Relaxed structures: BaSrIr2Ge6

In BaSrIr2Ge6, every Sr atom was replaced by Ca, La or Eu. Each began in the structure of BaSrIr2Ge6, and the atoms and the lattice relaxed within its symmetry.

BaSrIr2Ge6 (Amm2), relaxed in PBEsol (our DFT code):
{"group": "Amm2", "cell": {"a": 6.348, "b": 6.331, "c": 10.114}, "sites": [["Ba", "2b", 0.5, 0, 0.5001], ["Ge", "2a", 0, 0, 0.4119], ["Ge", "2b", 0.5, 0, 0.9097], ["Ge", "8f", 0.2479, 0.2476, 0.2537], ["Ir", "2a", 0, 0, 0.6514], ["Ir", "2b", 0.5, 0, 0.1485], ["Sr", "2a", 0, 0, 0.999]]}

BaSrIr2Ge6 (Amm2), relaxed in LDA (GPAW):
{"group": "Amm2", "cell": {"a": 6.304, "b": 6.285, "c": 10.032}, "sites": [["Ba", "2b", 0.5, 0, 0.5003], ["Ge", "2a", 0, 0, 0.4119], ["Ge", "2b", 0.5, 0, 0.9096], ["Ge", "8f", 0.2477, 0.2475, 0.2536], ["Ir", "2a", 0, 0, 0.6516], ["Ir", "2b", 0.5, 0, 0.1487], ["Sr", "2a", 0, 0, 0.9987]]}

BaSrIr2Ge6 (Amm2), relaxed in optPBE-vdW (VASP):
{"group": "Amm2", "cell": {"a": 6.485, "b": 6.464, "c": 10.276}, "sites": [["Ba", "2b", 0.5, 0, 0.5008], ["Ge", "2a", 0, 0, 0.412], ["Ge", "2b", 0.5, 0, 0.91], ["Ge", "8f", 0.2475, 0.2475, 0.2533], ["Ir", "2a", 0, 0, 0.6511], ["Ir", "2b", 0.5, 0, 0.1483], ["Sr", "2a", 0, 0, 0.9997]]}

BaCaIr2Ge6 (Amm2), relaxed in optPBE-vdW (VASP):
{"group": "Amm2", "cell": {"a": 6.449, "b": 6.424, "c": 10.209}, "sites": [["Ba", "2b", 0.5, 0, 0.5016], ["Ca", "2a", 0, 0, 0.9988], ["Ge", "2a", 0, 0, 0.4128], ["Ge", "2b", 0.5, 0, 0.9088], ["Ge", "8f", 0.2456, 0.2457, 0.2537], ["Ir", "2a", 0, 0, 0.6518], ["Ir", "2b", 0.5, 0, 0.1468]]}

BaCaIr2Ge6 (Amm2), relaxed in HSE06 (our DFT code):
{"group": "Amm2", "cell": {"a": 6.343, "b": 6.318, "c": 10.116}, "sites": [["Ba", "2b", 0.5, 0, 0.5003], ["Ca", "2a", 0, 0, 0.9979], ["Ge", "2a", 0, 0, 0.4141], ["Ge", "2b", 0.5, 0, 0.9106], ["Ge", "8f", 0.2463, 0.2458, 0.2531], ["Ir", "2a", 0, 0, 0.6525], ["Ir", "2b", 0.5, 0, 0.1476]]}

BaLaIr2Ge6 (Amm2), relaxed in LDA (GPAW):
{"group": "Amm2", "cell": {"a": 6.268, "b": 6.261, "c": 10.032}, "sites": [["Ba", "2b", 0.5, 0, 0.5005], ["Ge", "2a", 0, 0, 0.4126], ["Ge", "2b", 0.5, 0, 0.9109], ["Ge", "8f", 0.2463, 0.247, 0.2546], ["Ir", "2a", 0, 0, 0.6518], ["Ir", "2b", 0.5, 0, 0.15], ["La", "2a", 0, 0, 0.9911]]}

BaLaIr2Ge6 (Amm2), relaxed in optPBE-vdW (VASP):
{"group": "Amm2", "cell": {"a": 6.44, "b": 6.431, "c": 10.27}, "sites": [["Ba", "2b", 0.5, 0, 0.5012], ["Ge", "2a", 0, 0, 0.4128], ["Ge", "2b", 0.5, 0, 0.9115], ["Ge", "8f", 0.2459, 0.2468, 0.2543], ["Ir", "2a", 0, 0, 0.6517], ["Ir", "2b", 0.5, 0, 0.1498], ["La", "2a", 0, 0, 0.9911]]}

BaLaIr2Ge6 (Amm2), relaxed in r2SCAN (our DFT code):
{"group": "Amm2", "cell": {"a": 6.364, "b": 6.364, "c": 10.161}, "sites": [["Ba", "2b", 0.5, 0, 0.5009], ["Ge", "2a", 0, 0, 0.4129], ["Ge", "2b", 0.5, 0, 0.9117], ["Ge", "8f", 0.2459, 0.2464, 0.2541], ["Ir", "2a", 0, 0, 0.6524], ["Ir", "2b", 0.5, 0, 0.1504], ["La", "2a", 0, 0, 0.9903]]}

BaLaIr2Ge6 (Amm2), relaxed in HSE06 (our DFT code):
{"group": "Amm2", "cell": {"a": 6.33, "b": 6.333, "c": 10.165}, "sites": [["Ba", "2b", 0.5, 0, 0.4999], ["Ge", "2a", 0, 0, 0.414], ["Ge", "2b", 0.5, 0, 0.9128], ["Ge", "8f", 0.2465, 0.2469, 0.2538], ["Ir", "2a", 0, 0, 0.6525], ["Ir", "2b", 0.5, 0, 0.1505], ["La", "2a", 0, 0, 0.9901]]}

BaEuIr2Ge6 (Amm2), spin-polarized, relaxed in optPBE-vdW (VASP):
{"group": "Amm2", "cell": {"a": 6.455, "b": 6.421, "c": 10.231}, "sites": [["Ba", "2b", 0.5, 0, 0.5016], ["Eu", "2a", 0, 0, 0.9958], ["Ge", "2a", 0, 0, 0.4128], ["Ge", "2b", 0.5, 0, 0.91], ["Ge", "8f", 0.2451, 0.246, 0.2537], ["Ir", "2a", 0, 0, 0.6516], ["Ir", "2b", 0.5, 0, 0.1484]]}

BaEuIr2Ge6 (Amm2), spin-polarized, relaxed in r2SCAN (our DFT code):
{"group": "Amm2", "cell": {"a": 6.377, "b": 6.344, "c": 10.131}, "sites": [["Ba", "2b", 0.5, 0, 0.5014], ["Eu", "2a", 0, 0, 0.9945], ["Ge", "2a", 0, 0, 0.4131], ["Ge", "2b", 0.5, 0, 0.9106], ["Ge", "8f", 0.2448, 0.2455, 0.2535], ["Ir", "2a", 0, 0, 0.6522], ["Ir", "2b", 0.5, 0, 0.1492]]}

BaEuIr2Ge6 (Amm2), spin-polarized, relaxed in HSE06 (our DFT code):
{"group": "Amm2", "cell": {"a": 6.363, "b": 6.337, "c": 10.145}, "sites": [["Ba", "2b", 0.5, 0, 0.5004], ["Eu", "2a", 0, 0, 0.9961], ["Ge", "2a", 0, 0, 0.414], ["Ge", "2b", 0.5, 0, 0.9118], ["Ge", "8f", 0.2463, 0.2464, 0.2528], ["Ir", "2a", 0, 0, 0.6522], ["Ir", "2b", 0.5, 0, 0.1494]]}

BaLaIr2Ge6 (Amm2), held on the lattice of BaSrIr2Ge6, relaxed in PBEsol (our DFT code):
{"group": "Amm2", "cell": {"a": 6.348, "b": 6.332, "c": 10.114}, "sites": [["Ba", "2b", 0.5, 0, 0.5004], ["Ge", "2a", 0, 0, 0.4128], ["Ge", "2b", 0.5, 0, 0.9112], ["Ge", "8f", 0.2463, 0.2469, 0.2544], ["Ir", "2a", 0, 0, 0.6521], ["Ir", "2b", 0.5, 0, 0.1502], ["La", "2a", 0, 0, 0.9909]]}

BaLaIr2Ge6 (Amm2), held on the lattice of BaSrIr2Ge6, relaxed in optPBE-vdW (VASP):
{"group": "Amm2", "cell": {"a": 6.486, "b": 6.465, "c": 10.273}, "sites": [["Ba", "2b", 0.5, 0, 0.5013], ["Ge", "2a", 0, 0, 0.413], ["Ge", "2b", 0.5, 0, 0.9119], ["Ge", "8f", 0.2456, 0.2467, 0.2539], ["Ir", "2a", 0, 0, 0.6522], ["Ir", "2b", 0.5, 0, 0.1504], ["La", "2a", 0, 0, 0.9907]]}

BaLaIr2Ge6 (Amm2), held on the lattice of BaSrIr2Ge6, relaxed in r2SCAN (our DFT code):
{"group": "Amm2", "cell": {"a": 6.404, "b": 6.384, "c": 10.164}, "sites": [["Ba", "2b", 0.5, 0, 0.501], ["Ge", "2a", 0, 0, 0.4131], ["Ge", "2b", 0.5, 0, 0.9121], ["Ge", "8f", 0.2456, 0.2463, 0.2538], ["Ir", "2a", 0, 0, 0.6528], ["Ir", "2b", 0.5, 0, 0.1509], ["La", "2a", 0, 0, 0.9899]]}

BaLaIr2Ge6 (Amm2), held on the lattice of BaSrIr2Ge6, relaxed in HSE06 (our DFT code):
{"group": "Amm2", "cell": {"a": 6.38, "b": 6.36, "c": 10.166}, "sites": [["Ba", "2b", 0.5, 0, 0.5], ["Ge", "2a", 0, 0, 0.4142], ["Ge", "2b", 0.5, 0, 0.9132], ["Ge", "8f", 0.2462, 0.2467, 0.2535], ["Ir", "2a", 0, 0, 0.653], ["Ir", "2b", 0.5, 0, 0.1511], ["La", "2a", 0, 0, 0.9897]]}
